Mg3Zn2Ag3 (P-62m)

Mg3Zn2Ag3 was derived from Mg3Pd2Ag3 (P-62m) by replacing Pd by Zn.

How was it computed?
The geometry is from r2SCAN (our DFT code, 500 eV cutoff) under symmetry constraints. Values from PBEsol (our DFT code) and the machine-learned potential SevenNet-0 follow a separate relaxation.

Computing times, on virtual CPUs of a shared AMD EPYC server
Method | k-points | One run
r2SCAN (our DFT code) | 6×6×13 | 75 s on 1 CPU
PBEsol (our DFT code) | 6×6×13 | 48 s on 1 CPU
TPSS (VASP) | 6×6×13 | not given
OFR2 (VASP) | 6×6×13 | not given
HSE06 (our DFT code) | 5×5×11 | 63 s on 6 CPUs
SevenNet-0 | n/a | under 1 s on 1 CPU
One run is the wall time to compute the 8-atom cell from scratch, at fixed geometry with those k-points, plus any analysis of its bands, orbitals and charges, which differs between methods.

A machine-learned potential finds that this structure, once disturbed, distorts and gains at least 28 meV per atom. The density of states is a broadened average over interpolated bands, and can be 20% or more from the value at the Fermi level itself.

Where are the atoms?
The crystal is hexagonal (P-62m). Its primitive cell in POSCAR format:
Mg3Zn2Ag3
1.0
7.0454 0 0
-3.5227 6.1015 0
0 0 3.2974
Mg Zn Ag
3 2 3
Direct
0 0.6118 0
0.6118 0 0
0.3882 0.3882 0
0.6667 0.3333 0.5
0.3333 0.6667 0.5
0 0.2405 0.5
0.2405 0 0.5
0.7595 0.7595 0.5

What is known of its stability?
At 0 K, PBEsol finds no imaginary vibration at the zone centre, though SevenNet-0 finds it unstable, with imaginary vibration in a supercell of 32 atoms (down to 56i cm⁻¹).

What does the calculation predict?
Property | Method and value
Formation energy (eV/atom) | r2SCAN gives −0.084, PBEsol gives −0.107, SevenNet-0 gives −0.127
Volume per atom (Å³) | r2SCAN gives 17.72, PBEsol gives 17.41, SevenNet-0 gives 18.45
Bulk modulus (GPa) | PBEsol gives 63, SevenNet-0 gives 60
Density of states at E_F (states/eV per atom) | r2SCAN gives 0.30, PBEsol gives 0.31
Highest phonon at Γ (cm⁻¹) | PBEsol gives 271, SevenNet-0 gives 236

It has no band gap in r2SCAN. It has none in HSE06 either.